In4Sb2STe8 (C2/m)

This crystal was built from Bi4Sb2STe8 (C2/m; itself made from Bi2Te3 by substitution) by replacing Bi by In.

Method
Structure relaxed by r2SCAN+rVV10 in our DFT code. Relaxed separately: rVV10 (our DFT code).

Computing times, on virtual CPUs of a shared Intel Xeon (Granite Rapids) server
Method | k-points | One run
r2SCAN+rVV10 (our DFT code) | 7×7×7 | 2.5 min on 16 CPUs
r2SCAN+rVV10 (VASP) | 7×7×7 | not given
rVV10 (our DFT code) | 7×7×7 | 2.9 min on 8 CPUs
r2SCAN (our DFT code) | 7×7×7 | 2.3 min on 8 CPUs
HSE06 (our DFT code) | 4×4×4 | 7.3 min on 16 CPUs
One run is the wall time to compute the 15-atom cell from scratch, at fixed geometry with those k-points, plus any analysis of its bands, orbitals and charges, which differs between methods.

The density of states is a broadened average over interpolated bands, and can be 20% or more from the value at the Fermi level itself. The orbitals' densities at the program's own Fermi level add up to more than the r2SCAN+rVV10 density of states. Two such values in three are over 10% too low, and some by half. The formation energy's elemental references include the S8 molecule.

Structure
data_In4Sb2STe8
_symmetry_space_group_name_H-M 'C2/m'
_symmetry_Int_Tables_number 12
_cell_length_a 20.586
_cell_length_b 4.203
_cell_length_c 14.064
_cell_angle_alpha 90
_cell_angle_beta 129.81
_cell_angle_gamma 90
loop_
_atom_site_label
_atom_site_fract_x
_atom_site_fract_y
_atom_site_fract_z
S1 0 0.5 0
Sb1 0.3726 0 0.535
Te1 0.1233 0 0.6034
Te2 0.1601 0 0.3181
Te3 0.1989 0 0.0684
Te4 0.4545 0 0.2496
In1 0.0214 0 0.8748
In2 0.6827 0 0.1916

Properties
Method | Formation energy (eV/atom) | Volume per atom (Å³) | Density of states within 0.4 eV of E_F (states/eV per atom)
r2SCAN+rVV10 | −0.335 | 31.16 | 0.12
rVV10 | −0.226 | 32.25 | 0.25

It has no band gap in r2SCAN+rVV10, and the states at the Fermi level are mainly Te p.